Relaxed structures: PBr5

Films of PBr5 were cut with (001) or (010) faces. Each has the bulk's composition, and bare surfaces. The in-plane lattice was held at the bulk's, and all atoms relaxed.

PBr5 (Pbcm), relaxed in PBEsol:
{"group": "Pbcm", "cell": {"a": 5.874, "b": 17.625, "c": 8.407}, "sites": [["Br", "4d", 0.2227, 0.2391, 0.75], ["Br", "4d", 0.2316, 0.0358, 0.75], ["Br", "4d", 0.4954, 0.6171, 0.25], ["Br", "8e", 0.2022, 0.6329, 0.5351], ["P", "4d", 0.0123, 0.1361, 0.75]]}

The (001) surface of PBr5 (Pbcm), 8.4 Å film, relaxed in PBEsol:
24
Lattice="5.8753 0 0 0 17.6182 0 0 0 20.8325" pbc="T T F"
Br 4.874 2.448 6.507
Br 1.001 11.258 6.507
Br 1.393 0.576 8.286
Br 4.483 9.385 8.286
P 0.171 2.397 8.357
Br 1.426 4.207 8.376
P 5.704 11.206 8.357
Br 4.449 13.016 8.376
Br 3.008 6.714 8.494
Br 2.867 15.523 8.494
Br 4.67 2.32 10.111
Br 1.206 11.129 10.111
Br 4.67 6.489 10.722
Br 1.206 15.298 10.722
Br 3.008 2.095 12.339
Br 2.867 10.904 12.339
Br 1.426 4.603 12.457
P 0.171 6.412 12.475
Br 1.393 8.233 12.546
Br 4.449 13.412 12.457
P 5.704 15.222 12.475
Br 4.483 17.042 12.546
Br 4.874 6.361 14.325
Br 1.001 15.17 14.325

The (010) surface of PBr5 (Pbcm), 8.8 Å film, relaxed in PBEsol:
12
Lattice="8.4151 0 0 0 5.8753 0 0 0 20.546" pbc="T T F"
Br 6.311 1.319 6.478
Br 2.104 2.984 8.096
Br 4.487 4.679 8.2
Br 8.135 4.679 8.2
P 6.311 0.053 8.263
Br 6.311 1.367 10.043
Br 2.104 1.367 10.503
P 2.104 0.053 12.283
Br 0.28 4.679 12.346
Br 3.928 4.679 12.346
Br 6.311 2.984 12.45
Br 2.104 1.319 14.068
